Relaxed structures: Ti2Ru3RhAl2

One point defect at a time was put into Ti2Ru3RhAl2: Rh vacancy; Ru-on-Rh antisite. The perfect cell has 32 atoms. Its lattice was held, and the atoms relaxed.

Ti2Ru3RhAl2 (I-4m2), relaxed in PBE (VASP):
{"group": "I-4m2", "cell": {"a": 4.293, "c": 12.208}, "sites": [["Al", "4e", 0, 0, 0.1231], ["Rh", "2d", 0, 0.5, 0.75], ["Ru", "2c", 0, 0.5, 0.25], ["Ru", "4f", 0, 0.5, 0.0001], ["Ti", "4e", 0, 0, 0.3753]]}

A neutral Rh vacancy in Ti2Ru3RhAl2 (I-4m2), 32-atom cell, relaxed in PBE (VASP):
{"group": "I-42m", "cell": {"a": 6.072, "c": 24.415}, "sites": [["Al", "8i", 0.2483, 0.2483, 0.0636], ["Al", "8i", 0.2496, 0.2496, 0.1865], ["Rh", "2a", 0, 0, 0], ["Rh", "4d", 0, 0.5, 0.25], ["Ru", "4c", 0, 0.5, 0], ["Ru", "4e", 0, 0, 0.1241], ["Ru", "4e", 0, 0, 0.2493], ["Ru", "4e", 0, 0, 0.375], ["Ru", "8h", 0, 0.5, 0.1239], ["Ti", "8i", 0.2428, 0.2428, 0.4385], ["Ti", "8i", 0.2498, 0.2498, 0.3128]]}

A neutral Ru-on-Rh antisite in Ti2Ru3RhAl2 (I-4m2), 32-atom cell, relaxed in PBE (VASP):
{"group": "I-42m", "cell": {"a": 6.072, "c": 24.415}, "sites": [["Al", "8i", 0.2496, 0.2496, 0.5633], ["Al", "8i", 0.2499, 0.2499, 0.1867], ["Rh", "2a", 0, 0, 0], ["Rh", "4d", 0, 0.5, 0.25], ["Ru", "2b", 0, 0, 0.5], ["Ru", "4c", 0, 0.5, 0], ["Ru", "4e", 0, 0, 0.1249], ["Ru", "4e", 0, 0, 0.25], ["Ru", "4e", 0, 0, 0.3746], ["Ru", "8h", 0, 0.5, 0.125], ["Ti", "8i", 0.2469, 0.2469, 0.4383], ["Ti", "8i", 0.2488, 0.2488, 0.813]]}
